Relaxed structures: SrAg4Sb2

In SrAg4Sb2, one Sb atom in 8 was replaced by Se or Bi. All runs used one cell of 28 atoms, in which the atoms and the lattice relaxed.

SrAg4Sb2 (R-3m), relaxed in r2SCAN (VASP):
{"group": "R-3m", "cell": {"a": 4.749, "c": 25.349}, "sites": [["Ag", "6c", 0, 0, 0.1429], ["Ag", "6c", 0, 0, 0.4355], ["Sb", "6c", 0, 0, 0.2546], ["Sr", "3a", 0, 0, 0]]}

Se substituting for Sb in SrAg4Sb2 (R-3m), 1 in 8, relaxed in r2SCAN (VASP):
{"group": "R3m", "cell": {"a": 9.448, "c": 25.391}, "sites": [["Ag", "3a", 0, 0, 0.1533], ["Ag", "3a", 0, 0, 0.4414], ["Ag", "3a", 0, 0, 0.5785], ["Ag", "3a", 0, 0, 0.8572], ["Ag", "9b", 0.17, 0.3401, 0.7689], ["Ag", "9b", 0.173, 0.346, 0.475], ["Ag", "9b", 0.1732, 0.3463, 0.8887], ["Ag", "9b", 0.1829, 0.3658, 0.1879], ["Sb", "3a", 0, 0, 0.7441], ["Sb", "9b", 0.1672, 0.3344, 0.0783], ["Sb", "9b", 0.1691, 0.3382, 0.5877], ["Se", "3a", 0, 0, 0.2668], ["Sr", "3a", 0, 0, 0.0019], ["Sr", "9b", 0.0072, 0.5036, 0.9991]]}

Se substituting for Sb in SrAg4Sb2 (R-3m), 1 in 8, relaxed in PBEsol (VASP):
{"group": "R3m", "cell": {"a": 9.315, "c": 24.894}, "sites": [["Ag", "3a", 0, 0, 0.0552], ["Ag", "3a", 0, 0, 0.3477], ["Ag", "3a", 0, 0, 0.642], ["Ag", "3a", 0, 0, 0.9219], ["Ag", "9b", 0.0067, 0.5034, 0.0646], ["Ag", "9b", 0.0127, 0.5064, 0.3587], ["Ag", "9b", 0.0139, 0.5069, 0.9443], ["Ag", "9b", 0.0299, 0.515, 0.6449], ["Sb", "3a", 0, 0, 0.7566], ["Sb", "9b", 0.0023, 0.5011, 0.7556], ["Sb", "9b", 0.0059, 0.503, 0.2449], ["Se", "3a", 0, 0, 0.2351], ["Sr", "3a", 0, 0, 0.4979], ["Sr", "9b", 0.1705, 0.341, 0.8349]]}

Bi substituting for Sb in SrAg4Sb2 (R-3m), 1 in 8, relaxed in r2SCAN (VASP):
{"group": "R3m", "cell": {"a": 9.521, "c": 25.37}, "sites": [["Ag", "3a", 0, 0, 0.1427], ["Ag", "3a", 0, 0, 0.4328], ["Ag", "3a", 0, 0, 0.5623], ["Ag", "3a", 0, 0, 0.8567], ["Ag", "9b", 0.0002, 0.5001, 0.4366], ["Ag", "9b", 0.0025, 0.5012, 0.8572], ["Ag", "9b", 0.0037, 0.5019, 0.143], ["Ag", "9b", 0.0053, 0.5027, 0.5631], ["Bi", "3a", 0, 0, 0.258], ["Sb", "3a", 0, 0, 0.7462], ["Sb", "9b", 0.0006, 0.5003, 0.7453], ["Sb", "9b", 0.0012, 0.5006, 0.2544], ["Sr", "3a", 0, 0, 0.9997], ["Sr", "9b", 0.1695, 0.339, 0.3342]]}

Bi substituting for Sb in SrAg4Sb2 (R-3m), 1 in 8, relaxed in PBEsol (VASP):
{"group": "R3m", "cell": {"a": 9.392, "c": 24.878}, "sites": [["Ag", "3a", 0, 0, 0.0662], ["Ag", "3a", 0, 0, 0.3573], ["Ag", "3a", 0, 0, 0.6425], ["Ag", "3a", 0, 0, 0.9392], ["Ag", "9b", 0.0002, 0.5001, 0.0623], ["Ag", "9b", 0.1676, 0.3351, 0.9758], ["Ag", "9b", 0.1682, 0.3364, 0.6909], ["Ag", "9b", 0.1688, 0.3377, 0.2714], ["Bi", "3a", 0, 0, 0.2407], ["Sb", "3a", 0, 0, 0.7541], ["Sb", "9b", 0.167, 0.334, 0.0887], ["Sb", "9b", 0.1672, 0.3345, 0.5784], ["Sr", "3a", 0, 0, 0.5003], ["Sr", "9b", 0.0067, 0.5033, 0.4991]]}
